Cubic Ba2YPdO6 from first principles

The starting structure is a calculated one from the Alexandria database (agm002230512).

Our DFT code relaxed the cell in r2SCAN, with our DFT code's soft PAW datasets, plane waves to 500 eV, Gaussian smearing of 0.1 eV. That geometry also served for the hybrid HSEsol (our DFT code). A copy was also relaxed with PBEsol (our DFT code) and the machine-learned potential MACE-MPA-0.

Computing times, on virtual CPUs of a shared AMD EPYC server
Method | k-points | One run
r2SCAN (our DFT code) | 7×7×7 | 35 s on 1 CPU
r2SCAN (GPAW) | 7×7×7 | not given
PBEsol (our DFT code) | 7×7×7 | 22 s on 1 CPU
r2SCAN+rVV10 (our DFT code) | 7×7×7 | 17 s on 1 CPU
HSE06 (our DFT code) | 7×7×7 | 56 s on 6 CPUs
HSEsol (our DFT code) | 7×7×7 | 39 s on 6 CPUs
MACE-MPA-0 | n/a | under 1 s on 1 CPU
One run is the wall time to compute the 10-atom cell from scratch, at fixed geometry with those k-points, plus any analysis of its bands, orbitals and charges, which differs between methods.

HSEsol tends to make a metal's bands too wide and its moments too large, so a GGA is often nearer to measurement. HSEsol is HSE06's screened hybrid on PBEsol in place of PBE. The density of states is a broadened average over interpolated bands, and can be 20% or more from the value at the Fermi level itself.

The crystal is cubic (Fm-3m). Its primitive cell in extended XYZ format, in Å:
10
Lattice="0 4.1734 4.1734 4.1734 0 4.1734 4.1734 4.1734 0" pbc="T T T"
O 2.2 4.173 4.173
O 6.146 4.173 4.173
O 4.173 2.2 4.173
O 4.173 6.146 4.173
O 4.173 4.173 2.2
O 4.173 4.173 6.146
Y 0 0 0
Pd 4.173 4.173 4.173
Ba 2.087 2.087 2.087
Ba 6.26 6.26 6.26

At 0 K, PBEsol finds no imaginary vibration in a supercell of 80 atoms.

Property | Method and value
Formation energy (eV/atom) | r2SCAN gives −2.387, PBEsol gives −2.263, MACE-MPA-0 gives −2.288
Volume per atom (Å³) | r2SCAN gives 14.54, PBEsol gives 14.22, MACE-MPA-0 gives 15.18
Bulk modulus (GPa) | PBEsol gives 143, MACE-MPA-0 gives 112
Density of states at E_F (states/eV per atom) | r2SCAN gives 0.86, PBEsol gives 0.80, HSEsol gives 0.79
Shear modulus (GPa) | PBEsol gives 72, MACE-MPA-0 gives 55
Debye temperature from elasticity (K) | PBEsol gives 453, MACE-MPA-0 gives 399
Highest phonon at Γ (cm⁻¹) | PBEsol gives 720, MACE-MPA-0 gives 628

It has no band gap in r2SCAN, and the states at the Fermi level are mainly O p and Pd d. It has none in HSE06 or HSEsol either.